Relaxed structures: LiAlPb2O6

One point defect at a time was put into LiAlPb2O6: Pb vacancy (site 1 of 2); O interstitial. The perfect cell has 40 atoms. Its lattice was held, and the atoms relaxed.

A neutral Pb vacancy (site 1 of 2) in LiAlPb2O6 (R3), 40-atom cell, spin-polarized, relaxed in r2SCAN (VASP):
{"group": "R3", "cell": {"a": 10.586, "c": 14.17}, "sites": [["Al", "3a", 0, 0, 0.5201], ["Al", "9b", 0.167, 0.8273, 0.8521], ["Li", "3a", 0, 0, 0.0514], ["Li", "9b", 0.0003, 0.5005, 0.0013], ["O", "9b", 0.0037, 0.8155, 0.7875], ["O", "9b", 0.0052, 0.3153, 0.7863], ["O", "9b", 0.0238, 0.8605, 0.452], ["O", "9b", 0.0301, 0.6826, 0.9405], ["O", "9b", 0.0352, 0.198, 0.944], ["O", "9b", 0.1403, 0.451, 0.945], ["O", "9b", 0.1466, 0.0113, 0.6095], ["O", "9b", 0.1787, 0.1512, 0.1113], ["Pb", "3a", 0, 0, 0.7295], ["Pb", "9b", 0.1651, 0.8289, 0.0673], ["Pb", "9b", 0.1666, 0.3338, 0.5584]]}

A neutral Pb vacancy (site 1 of 2) in LiAlPb2O6 (R3), 40-atom cell, spin-polarized, relaxed in PBEsol (VASP):
{"group": "R3", "cell": {"a": 10.596, "c": 14.172}, "sites": [["Al", "3a", 0, 0, 0.5199], ["Al", "9b", 0.1662, 0.8258, 0.8521], ["Li", "3a", 0, 0, 0.0553], ["Li", "9b", 0.002, 0.4995, 0], ["O", "9b", 0.0029, 0.8151, 0.7874], ["O", "9b", 0.0063, 0.3163, 0.7866], ["O", "9b", 0.0265, 0.8624, 0.4511], ["O", "9b", 0.0285, 0.6815, 0.9404], ["O", "9b", 0.035, 0.1956, 0.9437], ["O", "9b", 0.1376, 0.4443, 0.9466], ["O", "9b", 0.147, 0.0123, 0.6094], ["O", "9b", 0.1778, 0.1517, 0.1117], ["Pb", "3a", 0, 0, 0.7293], ["Pb", "9b", 0.0002, 0.4989, 0.2244], ["Pb", "9b", 0.164, 0.8271, 0.0674]]}

A neutral O interstitial in LiAlPb2O6 (R3), 40-atom cell, relaxed in r2SCAN (VASP):
41
Lattice="0 6.1119 4.7232 -5.293 -3.0559 4.7232 5.293 -3.0559 4.7232" pbc="T T T"
O 2.002 -0.028 2.933
O -0.973 -1.703 2.99
O -0.865 1.812 3.039
Pb 0.024 0.022 3.772
Li -2.622 1.531 4.71
O 1.081 -1.624 4.96
O -1.853 -3.339 5.439
O 3.558 -3.344 5.502
O -4.593 -1.3 5.46
O -1.465 0.129 5.526
O 3.85 0.125 5.516
O 0.868 1.118 5.522
O -1.933 3.229 5.491
O 1.153 4.667 5.462
O 0.212 -1.693 6.152
Pb -2.611 -1.515 6.224
Pb 0.057 3.018 6.193
Pb 2.8 -1.522 6.308
Al -0.045 0.022 6.897
O 1.779 3.198 7.58
O -0.99 -4.692 7.687
O 2.102 -3.088 7.748
O 1.654 -0.187 7.719
O -3.661 -0.145 7.704
O 4.692 1.531 7.707
O -3.577 3.297 7.699
O -0.621 1.546 7.762
O -1.089 -1.199 7.943
Pb 0.052 -2.981 8.461
Pb -2.655 1.541 8.494
Pb 2.711 1.535 8.514
Li -2.552 -1.525 9.413
Li -0.049 2.921 9.366
O 0.88 -1.771 10.196
O -1.938 0.222 10.189
O 1.221 1.63 10.197
Pb 0.031 0.036 10.938
Al 0.06 -3.005 11.445
Al -2.617 1.542 11.44
Al 2.713 1.532 11.478
Li 0.041 0.026 14.11

A neutral O interstitial in LiAlPb2O6 (R3), 40-atom cell, relaxed in PBEsol (VASP):
41
Lattice="0 6.1177 4.7238 -5.2981 -3.0588 4.7238 5.2981 -3.0588 4.7238" pbc="T T T"
O -0.97 -1.717 2.992
O 2.01 -0.026 2.954
O -0.867 1.814 3.039
Pb 0.021 0.018 3.776
Li -2.615 1.535 4.709
O 1.047 -1.65 4.999
O -1.849 -3.344 5.441
O 3.571 -3.355 5.494
O -4.588 -1.295 5.453
O -1.46 0.135 5.524
O 3.86 0.13 5.504
O 0.875 1.119 5.527
O -1.936 3.229 5.487
O 1.154 4.681 5.467
O 0.186 -1.703 6.182
Pb -2.607 -1.517 6.231
Pb 0.058 3.024 6.188
Pb 2.813 -1.525 6.298
Al -0.048 0.029 6.906
O 1.766 3.21 7.602
O -0.985 -4.702 7.696
O 2.119 -3.086 7.749
O -3.664 -0.151 7.711
O 1.657 -0.196 7.72
O 4.705 1.534 7.707
O -3.587 3.302 7.704
O -0.622 1.559 7.77
O -1.108 -1.184 7.957
Pb 0.059 -2.972 8.447
Pb -2.664 1.542 8.499
Pb 2.719 1.532 8.508
Li -0.05 2.9 9.304
Li 0.052 -6.073 9.38
Li -2.571 -1.531 9.404
O 0.886 -1.768 10.189
O -1.95 0.219 10.197
O 1.224 1.632 10.191
Pb 0.03 0.038 10.938
Al 0.066 -3.008 11.437
Al -2.62 1.544 11.45
Al 2.717 1.532 11.475
